In2Al5 (R-3m)

The starting structure is that of Al (Fm-3m), with 2/7 of the Al replaced by In in one ordered arrangement.

Structure relaxed by PBE in the program VASP. Relaxed separately: the machine-learned potential MACE-MPA-0.

Computing times, on virtual CPUs of a shared server
Method | k-points | One run
PBE (VASP) | 13×13×13 | 4.9 min on 1 CPU
MACE-MPA-0 | n/a | under 1 s on 1 CPU
One run is the wall time to compute the 7-atom cell from scratch, at fixed geometry with those k-points, plus any analysis of its bands, orbitals and charges, which differs between methods.

The density of states is a broadened average over interpolated bands, and can be 20% or more from the value at the Fermi level itself.

The crystal is trigonal (R-3m). Its primitive cell in fractional coordinates:
a, b, c = 3.079, 3.079, 16.995 Å; α, β, γ = 90°, 95.2°, 120°
Al 0.4194 0.7097 0.1292
Al 0 0 0
Al 0.5806 0.2903 0.8708
Al 0.7097 0.8549 0.5646
Al 0.2903 0.1451 0.4354
In 0.1454 0.5727 0.7181
In 0.8546 0.4273 0.2819

At 0 K, MACE-MPA-0 finds no imaginary vibration in a supercell of 28 atoms. In PBE it is unstable against its elements.

Method | Formation energy (eV/atom) | Volume per atom (Å³) | Bulk modulus (GPa) | Density of states at E_F (states/eV per atom)
PBE | 0.141 | 19.82 | n/a | 0.44
MACE-MPA-0 | 0.138 | 19.59 | 53 | n/a

It has no band gap in PBE.